Relaxed structures: SiO2

Biaxial strain was applied to SiO2 in the (0001) plane. Positive strain is tensile. The atoms and the rest of the lattice relaxed, so that the only stress is the imposed one.

SiO2 (P6222), -0.5% biaxial strain in the (0001) plane, relaxed in PBEsol (VASP):
{"group": "P6_222", "cell": {"a": 5.061, "c": 5.6}, "sites": [["O", "6j", 0.2075, 0.4151, 0.5], ["Si", "3c", 0, 0.5, "2/3"]]}

SiO2 (P6222), +0.5% biaxial strain in the (0001) plane, relaxed in PBEsol (VASP):
{"group": "P6_222", "cell": {"a": 5.112, "c": 5.533}, "sites": [["O", "6j", 0.2085, 0.4169, 0.5], ["Si", "3c", 0, 0.5, "2/3"]]}

SiO2 (P6222), +1% biaxial strain in the (0001) plane, other dimensions held, relaxed in PBEsol (VASP):
{"group": "P6_222", "cell": {"a": 5.137, "c": 5.566}, "sites": [["O", "6j", 0.2098, 0.4196, 0.5], ["Si", "3c", 0, 0.5, "2/3"]]}
